Relaxed structures: GeSiN2O

Biaxial strain was applied to GeSiN2O in the (100) plane. Positive strain is tensile. Indices refer to the conventional cell of the ordered crystal (Cm). The atoms and the rest of the lattice relaxed, so that the only stress is the imposed one.

GeSiN2O (Cm), relaxed in PBEsol (VASP):
{"group": "Cm", "cell": {"a": 10.198, "b": 2.983, "c": 4.781, "beta": 117.4}, "sites": [["Ge", "2a", 0.3221, 0, 0.0731], ["N", "2a", 0.2092, 0, 0.2833], ["N", "2a", 0.2881, 0.5, 0.8348], ["O", "2a", 0.0055, 0.5, 0.3787], ["Si", "2a", 0.1751, 0.5, 0.4296]]}

GeSiN2O (Cm), relaxed in r2SCAN (VASP):
{"group": "Cm", "cell": {"a": 10.197, "b": 2.988, "c": 4.783, "beta": 117.32}, "sites": [["Ge", "2a", 0.1781, 0.5, 0.9268], ["N", "2a", 0.2117, 0, 0.1674], ["N", "2a", 0.2916, 0.5, 0.7158], ["O", "2a", 0.4936, 0, 0.6204], ["Si", "2a", 0.325, 0, 0.5701]]}

GeSiN2O (Cm), -0.75% biaxial strain in the (100) plane, relaxed in PBEsol (VASP):
{"group": "Cm", "cell": {"a": 10.197, "b": 2.961, "c": 4.744, "beta": 117.21}, "sites": [["Ge", "2a", 0.1767, 0.5, 0.9255], ["N", "2a", 0.2097, 0, 0.1663], ["N", "2a", 0.2932, 0.5, 0.7221], ["O", "2a", 0.4944, 0, 0.6151], ["Si", "2a", 0.326, 0, 0.5715]]}

GeSiN2O (Cm), -0.75% biaxial strain in the (100) plane, relaxed in r2SCAN (VASP):
{"group": "Cm", "cell": {"a": 10.195, "b": 2.965, "c": 4.746, "beta": 117.12}, "sites": [["Ge", "2a", 0.1768, 0.5, 0.9253], ["N", "2a", 0.2094, 0, 0.1686], ["N", "2a", 0.2941, 0.5, 0.7214], ["O", "2a", 0.4935, 0, 0.614], ["Si", "2a", 0.3261, 0, 0.5712]]}

GeSiN2O (Cm), -1.5% biaxial strain in the (100) plane, relaxed in PBEsol (VASP):
{"group": "Cm", "cell": {"a": 10.194, "b": 2.939, "c": 4.708, "beta": 117.02}, "sites": [["Ge", "2a", 0.1755, 0.5, 0.924], ["N", "2a", 0.2075, 0, 0.1675], ["N", "2a", 0.2955, 0.5, 0.7276], ["O", "2a", 0.4943, 0, 0.609], ["Si", "2a", 0.3271, 0, 0.5724]]}

GeSiN2O (Cm), -1.5% biaxial strain in the (100) plane, relaxed in r2SCAN (VASP):
{"group": "Cm", "cell": {"a": 10.193, "b": 2.943, "c": 4.71, "beta": 116.93}, "sites": [["Ge", "2a", 0.1756, 0.5, 0.9238], ["N", "2a", 0.2074, 0, 0.1698], ["N", "2a", 0.2964, 0.5, 0.7267], ["O", "2a", 0.4934, 0, 0.6081], ["Si", "2a", 0.3272, 0, 0.5721]]}

GeSiN2O (Cm), -2.25% biaxial strain in the (100) plane, relaxed in PBEsol (VASP):
{"group": "Cm", "cell": {"a": 10.19, "b": 2.916, "c": 4.672, "beta": 116.83}, "sites": [["Ge", "2a", 0.3256, 0, 0.0776], ["N", "2a", 0.2022, 0, 0.2669], ["N", "2a", 0.2946, 0.5, 0.8312], ["O", "2a", 0.0058, 0.5, 0.397], ["Si", "2a", 0.1718, 0.5, 0.4268]]}

GeSiN2O (Cm), -2.25% biaxial strain in the (100) plane, relaxed in r2SCAN (VASP):
{"group": "Cm", "cell": {"a": 10.192, "b": 2.92, "c": 4.674, "beta": 116.74}, "sites": [["Ge", "2a", 0.1745, 0.5, 0.9222], ["N", "2a", 0.2054, 0, 0.1712], ["N", "2a", 0.2987, 0.5, 0.7319], ["O", "2a", 0.4933, 0, 0.6023], ["Si", "2a", 0.3282, 0, 0.5729]]}

GeSiN2O (Cm), -2.25% biaxial strain in the (100) plane, other dimensions held, relaxed in PBEsol (VASP):
{"group": "Cm", "cell": {"a": 10.15, "b": 2.916, "c": 4.672, "beta": 116.88}, "sites": [["Ge", "2a", 0.3255, 0, 0.077], ["N", "2a", 0.2015, 0, 0.2657], ["N", "2a", 0.2954, 0.5, 0.8311], ["O", "2a", 0.0057, 0.5, 0.399], ["Si", "2a", 0.1719, 0.5, 0.4268]]}

GeSiN2O (Cm), -2.25% biaxial strain in the (100) plane, other dimensions held, relaxed in r2SCAN (VASP):
{"group": "Cm", "cell": {"a": 10.149, "b": 2.92, "c": 4.674, "beta": 116.73}, "sites": [["Ge", "2a", 0.1745, 0.5, 0.9229], ["N", "2a", 0.2046, 0, 0.1714], ["N", "2a", 0.2993, 0.5, 0.7329], ["O", "2a", 0.4935, 0, 0.6004], ["Si", "2a", 0.3281, 0, 0.5728]]}
